Relaxed structures: PdS

The amount of Au in PdS was varied, by putting it in place of one Pd atom (site 3 of 3) in cells of 32 and 16 atoms. In each cell the atoms and the lattice relaxed.

PdS (P42/m), relaxed in LAK (VASP):
{"group": "P4_2/m", "cell": {"a": 6.618, "c": 6.757}, "sites": [["Pd", "2c", 0, 0.5, 0], ["Pd", "2e", 0, 0, 0.25], ["Pd", "4j", 0.2559, 0.534, 0.5], ["S", "8k", 0.1919, 0.3085, 0.228]]}

PdS (P42/m), relaxed in LDA (SIESTA):
{"group": "P4_2/m", "cell": {"a": 6.366, "c": 6.549}, "sites": [["Pd", "2c", 0, 0.5, 0], ["Pd", "2e", 0, 0, 0.25], ["Pd", "4j", 0.2596, 0.5286, 0.5], ["S", "8k", 0.1951, 0.3065, 0.2289]]}

Au substituting for Pd (site 3 of 3) in PdS (P42/m), 6.25% Au, relaxed in PBE (VASP):
{"group": "C2/m", "cell": {"a": 13.057, "b": 13.34, "c": 9.225, "beta": 134.92}, "sites": [["Au", "2c", 0, 0, 0.5], ["Pd", "2d", 0, 0.5, 0.5], ["Pd", "4g", 0, 0.2509, 0], ["Pd", "4i", 0.1428, 0.5, 0.256], ["Pd", "4i", 0.1446, 0, 0.2567], ["Pd", "8j", 0.1132, 0.2503, 0.4672], ["Pd", "8j", 0.2499, 0.1263, 0.001], ["S", "8j", 0.0002, 0.3642, 0.8067], ["S", "8j", 0.0003, 0.1361, 0.1923], ["S", "8j", 0.1926, 0.3861, 0.6917], ["S", "8j", 0.1974, 0.1163, 0.6965]]}

Au substituting for Pd (site 3 of 3) in PdS (P42/m), 6.25% Au, relaxed in LAK (VASP):
{"group": "C2/m", "cell": {"a": 13.277, "b": 13.526, "c": 9.389, "beta": 134.97}, "sites": [["Au", "2a", 0, 0, 0], ["Pd", "2b", 0, 0.5, 0], ["Pd", "4h", 0, 0.2489, 0.5], ["Pd", "4i", 0.1093, 0.5, 0.4628], ["Pd", "4i", 0.111, 0, 0.4662], ["Pd", "8j", 0.1476, 0.2503, 0.2574], ["Pd", "8j", 0.2487, 0.3746, 0.9985], ["S", "8j", 0.0005, 0.3855, 0.1916], ["S", "8j", 0.0008, 0.1158, 0.1946], ["S", "8j", 0.1902, 0.3642, 0.6901], ["S", "8j", 0.1918, 0.1352, 0.6919]]}

Au substituting for Pd (site 3 of 3) in PdS (P42/m), 6.25% Au, relaxed in LDA (SIESTA):
{"group": "C2/m", "cell": {"a": 12.762, "b": 13.103, "c": 9.012, "beta": 134.82}, "sites": [["Au", "2c", 0, 0, 0.5], ["Pd", "2d", 0, 0.5, 0.5], ["Pd", "4g", 0, 0.2508, 0], ["Pd", "4i", 0.1425, 0.5, 0.2579], ["Pd", "4i", 0.1444, 0, 0.2592], ["Pd", "8j", 0.1155, 0.2503, 0.4695], ["Pd", "8j", 0.2498, 0.1267, 0.0008], ["S", "8j", 0.0001, 0.3648, 0.8049], ["S", "8j", 0.0006, 0.1355, 0.1942], ["S", "8j", 0.1939, 0.3855, 0.6926], ["S", "8j", 0.2002, 0.1175, 0.6988]]}

Au substituting for Pd (site 3 of 3) in PdS (P42/m), 12.5% Au, relaxed in PBE (VASP):
{"group": "P2/m", "cell": {"a": 6.548, "b": 6.68, "c": 6.553, "beta": 90.25}, "sites": [["Au", "1f", 0, 0.5, 0.5], ["Pd", "1d", 0.5, 0, 0], ["Pd", "2i", 0, 0.2471, 0], ["Pd", "2m", 0.2593, 0, 0.5338], ["Pd", "2n", 0.47, 0.5, 0.2541], ["S", "4o", 0.1982, 0.2681, 0.3042], ["S", "4o", 0.307, 0.2283, 0.8081]]}

Au substituting for Pd (site 3 of 3) in PdS (P42/m), 12.5% Au, relaxed in LAK (VASP):
{"group": "P2/m", "cell": {"a": 6.658, "b": 6.768, "c": 6.67, "beta": 90.01}, "sites": [["Au", "1e", 0.5, 0.5, 0], ["Pd", "1c", 0, 0, 0.5], ["Pd", "2i", 0, 0.2476, 0], ["Pd", "2m", 0.4606, 0, 0.2583], ["Pd", "2n", 0.2545, 0.5, 0.5348], ["S", "4o", 0.19, 0.2292, 0.3091], ["S", "4o", 0.3074, 0.2683, 0.8056]]}

Au substituting for Pd (site 3 of 3) in PdS (P42/m), 12.5% Au, relaxed in LDA (SIESTA):
{"group": "P2/m", "cell": {"a": 6.394, "b": 6.562, "c": 6.415, "beta": 90.51}, "sites": [["Au", "1f", 0, 0.5, 0.5], ["Pd", "1d", 0.5, 0, 0], ["Pd", "2i", 0, 0.2467, 0], ["Pd", "2m", 0.2612, 0, 0.5316], ["Pd", "2n", 0.473, 0.5, 0.2566], ["S", "4o", 0.2018, 0.2659, 0.3022], ["S", "4o", 0.305, 0.2295, 0.8061]]}
